Relaxed structures: ScNi2Al

Films of ScNi2Al with (110) faces were cut to different thicknesses. Each has the bulk's composition, and bare surfaces. The in-plane lattice was held at the bulk's, and all atoms relaxed.

ScNi2Al (Fm-3m), relaxed in r2SCAN:
{"group": "Fm-3m", "cell": {"a": 6.007}, "sites": [["Al", "4b", 0, 0, 0.5], ["Ni", "8c", 0.25, 0.25, 0.25], ["Sc", "4a", 0, 0, 0]]}

ScNi2Al (Fm-3m), relaxed in r2SCAN+rVV10:
{"group": "Fm-3m", "cell": {"a": 5.991}, "sites": [["Al", "4b", 0, 0, 0.5], ["Ni", "8c", 0.25, 0.25, 0.25], ["Sc", "4a", 0, 0, 0]]}

The (110) surface of ScNi2Al (Fm-3m), 4.2 Å film, relaxed in r2SCAN:
8
Lattice="4.2478 0 0 0 6.0073 0 0 0 15.1159" pbc="T T F"
Sc 2.124 3.004 6.257
Al 2.124 0 6.657
Ni 0 1.254 6.755
Ni 0 4.753 6.755
Ni 2.124 1.749 8.361
Ni 2.124 4.258 8.361
Al 0 3.004 8.459
Sc 0 0 8.859

The (110) surface of ScNi2Al (Fm-3m), 4.2 Å film, relaxed in PBEsol:
8
Lattice="4.2295 0 0 0 5.9815 0 0 0 15.1159" pbc="T T F"
Sc 2.115 2.991 6.265
Al 2.115 0 6.65
Ni 0 1.254 6.756
Ni 0 4.727 6.756
Ni 2.115 1.736 8.36
Ni 2.115 4.245 8.36
Al 0 2.991 8.466
Sc 0 0 8.851

The (110) surface of ScNi2Al (Fm-3m), 4.2 Å film, relaxed in r2SCAN+rVV10:
8
Lattice="4.2362 0 0 0 5.9909 0 0 0 15.1159" pbc="T T F"
Sc 2.118 2.995 6.248
Al 2.118 0 6.65
Ni 0 1.254 6.757
Ni 0 4.737 6.757
Ni 2.118 1.742 8.359
Ni 2.118 4.249 8.359
Al 0 2.995 8.466
Sc 0 0 8.868

The (110) surface of ScNi2Al (Fm-3m), 6.3 Å film, relaxed in r2SCAN:
12
Lattice="4.2478 0 0 0 6.0073 0 0 0 17.2319" pbc="T T F"
Sc 2.124 3.004 6.355
Al 2.124 0 6.55
Ni 0 1.384 6.646
Ni 0 4.623 6.646
Sc 0 0 8.616
Ni 2.124 1.614 8.616
Al 0 3.004 8.616
Ni 2.124 4.393 8.616
Ni 0 1.384 10.586
Ni 0 4.623 10.586
Al 2.124 0 10.682
Sc 2.124 3.004 10.877

The (110) surface of ScNi2Al (Fm-3m), 6.3 Å film, relaxed in PBEsol:
12
Lattice="4.2295 0 0 0 5.9815 0 0 0 17.2319" pbc="T T F"
Sc 2.115 2.991 6.365
Al 2.115 0 6.566
Ni 0 1.385 6.652
Ni 0 4.597 6.652
Sc 0 0 8.616
Ni 2.115 1.616 8.616
Al 0 2.991 8.616
Ni 2.115 4.366 8.616
Ni 0 1.385 10.58
Ni 0 4.597 10.58
Al 2.115 0 10.666
Sc 2.115 2.991 10.867

The (110) surface of ScNi2Al (Fm-3m), 6.3 Å film, relaxed in r2SCAN+rVV10:
12
Lattice="4.2362 0 0 0 5.9909 0 0 0 17.2319" pbc="T T F"
Sc 2.118 2.995 6.352
Al 2.118 0 6.548
Ni 0 1.384 6.651
Ni 0 4.607 6.651
Sc 0 0 8.616
Ni 2.118 1.607 8.616
Al 0 2.995 8.616
Ni 2.118 4.384 8.616
Ni 0 1.384 10.581
Ni 0 4.607 10.581
Al 2.118 0 10.684
Sc 2.118 2.995 10.88

The (110) surface of ScNi2Al (Fm-3m), 8.5 Å film, relaxed in r2SCAN:
16
Lattice="4.2478 0 0 0 6.0073 0 0 0 19.3478" pbc="T T F"
Sc 2.124 3.004 6.33
Al 2.124 0 6.528
Ni 0 1.332 6.664
Ni 0 4.675 6.664
Ni 2.124 1.555 8.51
Al 0 3.004 8.509
Ni 2.124 4.452 8.51
Sc 0 0 8.718
Sc 2.124 3.004 10.63
Al 2.124 0 10.839
Ni 0 1.448 10.837
Ni 0 4.559 10.837
Ni 2.124 1.671 12.684
Ni 2.124 4.336 12.684
Al 0 3.004 12.819
Sc 0 0 13.018

The (110) surface of ScNi2Al (Fm-3m), 8.5 Å film, relaxed in PBEsol:
16
Lattice="4.2295 0 0 0 5.9815 0 0 0 19.3478" pbc="T T F"
Sc 2.115 2.991 6.343
Al 2.115 0 6.539
Ni 0 1.334 6.676
Ni 0 4.648 6.676
Ni 2.115 1.556 8.51
Al 0 2.991 8.527
Ni 2.115 4.426 8.51
Sc 0 0 8.718
Sc 2.115 2.991 10.63
Al 2.115 0 10.821
Ni 0 1.435 10.838
Ni 0 4.546 10.838
Ni 2.115 1.657 12.672
Ni 2.115 4.324 12.672
Al 0 2.991 12.808
Sc 0 0 13.005

The (110) surface of ScNi2Al (Fm-3m), 8.5 Å film, relaxed in r2SCAN+rVV10:
16
Lattice="4.2362 0 0 0 5.9909 0 0 0 19.3478" pbc="T T F"
Sc 2.118 2.995 6.332
Al 2.118 0 6.53
Ni 0 1.333 6.672
Ni 0 4.658 6.672
Ni 2.118 1.546 8.519
Al 0 2.995 8.517
Ni 2.118 4.445 8.519
Sc 0 0 8.72
Sc 2.118 2.995 10.628
Al 2.118 0 10.831
Ni 0 1.449 10.829
Ni 0 4.541 10.829
Ni 2.118 1.662 12.676
Ni 2.118 4.329 12.676
Al 0 2.995 12.818
Sc 0 0 13.015
